Relaxed structures: ZrCoNiSn

Films of ZrCoNiSn with (110) faces were cut to different thicknesses. Each has the bulk's composition, and bare surfaces. The in-plane lattice was held at the bulk's, and all atoms relaxed.

The (110) surface of ZrCoNiSn (F-43m), 4.4 Å film, relaxed in r2SCAN:
8
Lattice="6.2403 0 0 0 4.4126 0 0 0 15.1941" pbc="T T F"
Sn 6.209 2.206 6.401
Zr 3.104 2.206 6.453
Ni 1.449 0 6.684
Co 4.838 0 6.805
Co 1.718 2.206 8.39
Ni 4.569 2.206 8.51
Zr 6.225 0 8.741
Sn 3.089 0 8.794

The (110) surface of ZrCoNiSn (F-43m), 4.4 Å film, relaxed in PBEsol:
8
Lattice="6.2057 0 0 0 4.3881 0 0 0 15.1941" pbc="T T F"
Sn 6.175 2.194 6.402
Zr 3.091 2.194 6.463
Ni 1.449 0 6.685
Co 4.799 0 6.806
Co 1.697 2.194 8.388
Ni 4.552 2.194 8.509
Zr 6.194 0 8.731
Sn 3.072 0 8.792

The (110) surface of ZrCoNiSn (F-43m), 6.6 Å film, relaxed in r2SCAN:
12
Lattice="6.2403 0 0 0 4.4126 0 0 0 17.3882" pbc="T T F"
Sn 6.211 2.206 6.409
Zr 3.117 2.206 6.48
Ni 1.509 0 6.636
Co 4.737 0 6.668
Sn 3.125 0 8.694
Zr 6.225 0 8.694
Co 1.722 2.206 8.694
Ni 4.582 2.206 8.694
Co 4.737 0 10.72
Ni 1.509 0 10.752
Zr 3.117 2.206 10.908
Sn 6.211 2.206 10.979

The (110) surface of ZrCoNiSn (F-43m), 6.6 Å film, relaxed in PBEsol:
12
Lattice="6.2057 0 0 0 4.3881 0 0 0 17.3882" pbc="T T F"
Sn 6.179 2.194 6.427
Zr 3.099 2.194 6.493
Ni 1.499 0 6.637
Co 4.711 0 6.678
Sn 3.105 0 8.694
Zr 6.192 0 8.694
Co 1.711 2.194 8.694
Ni 4.558 2.194 8.694
Co 4.711 0 10.71
Ni 1.499 0 10.751
Zr 3.099 2.194 10.896
Sn 6.179 2.194 10.962

The (110) surface of ZrCoNiSn (F-43m), 8.8 Å film, relaxed in r2SCAN:
16
Lattice="6.2403 0 0 0 4.4126 0 0 0 19.5823" pbc="T T F"
Zr 3.122 2.206 6.418
Sn 6.211 2.206 6.371
Ni 1.495 0 6.67
Co 4.766 0 6.704
Co 1.681 2.206 8.529
Ni 4.576 2.206 8.53
Sn 3.121 0 8.733
Zr 6.229 0 8.726
Sn 0.001 2.206 10.85
Zr 3.109 2.206 10.856
Ni 1.456 0 11.053
Co 4.801 0 11.054
Co 1.646 2.206 12.879
Ni 4.615 2.206 12.912
Zr 0.001 0 13.164
Sn 3.091 0 13.212

The (110) surface of ZrCoNiSn (F-43m), 8.8 Å film, relaxed in PBEsol:
16
Lattice="6.2057 0 0 0 4.3881 0 0 0 19.5823" pbc="T T F"
Zr 3.104 2.194 6.437
Sn 6.178 2.194 6.397
Ni 1.498 0 6.682
Co 4.726 0 6.723
Co 1.67 2.194 8.535
Ni 4.556 2.194 8.548
Zr 6.195 0 8.724
Sn 3.102 0 8.753
Sn 6.205 2.194 10.829
Zr 3.092 2.194 10.858
Ni 1.453 0 11.034
Co 4.773 0 11.048
Co 1.623 2.194 12.859
Ni 4.6 2.194 12.901
Zr 0.002 0 13.146
Sn 3.075 0 13.186

The (110) surface of ZrCoNiSn (F-43m), 11.0 Å film, relaxed in r2SCAN:
20
Lattice="6.2403 0 0 0 4.4126 0 0 0 21.7764" pbc="T T F"
Zr 3.122 2.206 6.43
Sn 6.212 2.206 6.379
Ni 1.5 0 6.643
Co 4.753 0 6.677
Co 1.681 2.206 8.565
Ni 4.591 2.206 8.601
Sn 3.119 0 8.69
Zr 6.231 0 8.695
Ni 1.536 0 10.888
Co 4.692 0 10.888
Sn 0.003 2.206 10.888
Zr 3.113 2.206 10.888
Sn 3.119 0 13.087
Zr 6.231 0 13.082
Co 1.681 2.206 13.212
Ni 4.591 2.206 13.176
Ni 1.5 0 15.134
Co 4.753 0 15.099
Zr 3.122 2.206 15.347
Sn 6.212 2.206 15.398

The (110) surface of ZrCoNiSn (F-43m), 11.0 Å film, relaxed in PBEsol:
20
Lattice="6.2057 0 0 0 4.3881 0 0 0 21.7764" pbc="T T F"
Sn 6.179 2.194 6.409
Zr 3.105 2.194 6.455
Ni 1.496 0 6.657
Co 4.721 0 6.7
Co 1.669 2.194 8.576
Ni 4.571 2.194 8.619
Sn 3.1 0 8.707
Zr 6.197 0 8.704
Ni 1.527 0 10.888
Co 4.665 0 10.888
Sn 0.002 2.194 10.888
Zr 3.094 2.194 10.888
Sn 3.1 0 13.07
Zr 6.197 0 13.072
Co 1.669 2.194 13.2
Ni 4.571 2.194 13.157
Ni 1.496 0 15.119
Co 4.721 0 15.077
Zr 3.105 2.194 15.321
Sn 6.179 2.194 15.367
